Relaxed structures: Hf3Mo2CrN6

A uniaxial stress strained Hf3Mo2CrN6 along [11-20]. Positive strain is tensile. The atoms and the rest of the lattice relaxed, so that the only stress is the imposed one.

Hf3Mo2CrN6 (P3m1), -2% uniaxial strain along [11-20], spin-polarized, not the ground state, relaxed in PBEsol:
{"group": "Cm", "cell": {"a": 5.134, "b": 2.897, "c": 16.816, "beta": 90.06}, "sites": [["Cr", "2a", 0.499, 0.5, 0.1703], ["Hf", "2a", 0.0006, 0, 0.0114], ["Hf", "2a", 0.0007, 0, 0.8367], ["Hf", "2a", 0.4998, 0.5, 0.4946], ["Mo", "2a", 0.0002, 0, 0.6658], ["Mo", "2a", 0.4997, 0.5, 0.323], ["N", "2a", 0.1685, 0.5, 0.2394], ["N", "2a", 0.1695, 0.5, 0.5829], ["N", "2a", 0.1701, 0.5, 0.9249], ["N", "2a", 0.3304, 0, 0.4051], ["N", "2a", 0.3306, 0, 0.7484], ["N", "2a", 0.3308, 0, 0.0975]]}

Hf3Mo2CrN6 (P3m1), -1% uniaxial strain along [11-20], spin-polarized, not the ground state, relaxed in PBEsol:
{"group": "Cm", "cell": {"a": 5.127, "b": 2.927, "c": 16.765, "beta": 90.02}, "sites": [["Cr", "2a", 0.4995, 0.5, 0.1704], ["Hf", "2a", 0.0002, 0, 0.0117], ["Hf", "2a", 0.0004, 0, 0.8368], ["Hf", "2a", 0.5, 0.5, 0.4945], ["Mo", "2a", 0.0002, 0, 0.6658], ["Mo", "2a", 0.4999, 0.5, 0.3229], ["N", "2a", 0.1675, 0.5, 0.2391], ["N", "2a", 0.168, 0.5, 0.5828], ["N", "2a", 0.1683, 0.5, 0.9252], ["N", "2a", 0.3319, 0, 0.0969], ["N", "2a", 0.332, 0, 0.4051], ["N", "2a", 0.3321, 0, 0.7487]]}

Hf3Mo2CrN6 (P3m1), +1% uniaxial strain along [11-20], spin-polarized, not the ground state, relaxed in PBEsol:
{"group": "Cm", "cell": {"a": 5.115, "b": 2.986, "c": 16.668, "beta": 90.02}, "sites": [["Cr", "2a", 0.4994, 0.5, 0.1708], ["Hf", "2a", 0.0004, 0, 0.0121], ["Hf", "2a", 0.0005, 0, 0.837], ["Hf", "2a", 0.4999, 0.5, 0.4945], ["Mo", "2a", 0.0001, 0, 0.6659], ["Mo", "2a", 0.4997, 0.5, 0.3226], ["N", "2a", 0.1652, 0.5, 0.4051], ["N", "2a", 0.1655, 0.5, 0.7493], ["N", "2a", 0.1655, 0.5, 0.096], ["N", "2a", 0.3339, 0, 0.2384], ["N", "2a", 0.3347, 0, 0.5827], ["N", "2a", 0.3351, 0, 0.9257]]}

Hf3Mo2CrN6 (P3m1), +2% uniaxial strain along [11-20], spin-polarized, not the ground state, relaxed in PBEsol:
{"group": "Cm", "cell": {"a": 5.107, "b": 3.016, "c": 16.622, "beta": 90.06}, "sites": [["Cr", "2a", 0.4989, 0.5, 0.171], ["Hf", "2a", 0.001, 0, 0.837], ["Hf", "2a", 0.0011, 0, 0.0122], ["Hf", "2a", 0.4997, 0.5, 0.4945], ["Mo", "2a", 0.0002, 0, 0.666], ["Mo", "2a", 0.4991, 0.5, 0.3225], ["N", "2a", 0.1637, 0.5, 0.4052], ["N", "2a", 0.1643, 0.5, 0.7496], ["N", "2a", 0.1648, 0.5, 0.0956], ["N", "2a", 0.3344, 0, 0.2382], ["N", "2a", 0.3359, 0, 0.5826], ["N", "2a", 0.3369, 0, 0.9257]]}

Hf3Mo2CrN6 (P3m1), +2% uniaxial strain along [11-20], other dimensions held, spin-polarized, not the ground state, relaxed in PBEsol:
{"group": "Cm", "cell": {"a": 5.121, "b": 3.016, "c": 16.716, "beta": 90.0}, "sites": [["Cr", "2a", 0.4992, 0.5, 0.171], ["Hf", "2a", 0.0007, 0, 0.837], ["Hf", "2a", 0.001, 0, 0.0122], ["Hf", "2a", 0.4998, 0.5, 0.4945], ["Mo", "2a", 0.0001, 0, 0.666], ["Mo", "2a", 0.4994, 0.5, 0.3226], ["N", "2a", 0.1641, 0.5, 0.4051], ["N", "2a", 0.1645, 0.5, 0.7495], ["N", "2a", 0.165, 0.5, 0.0954], ["N", "2a", 0.3344, 0, 0.2383], ["N", "2a", 0.3355, 0, 0.5827], ["N", "2a", 0.3363, 0, 0.9257]]}
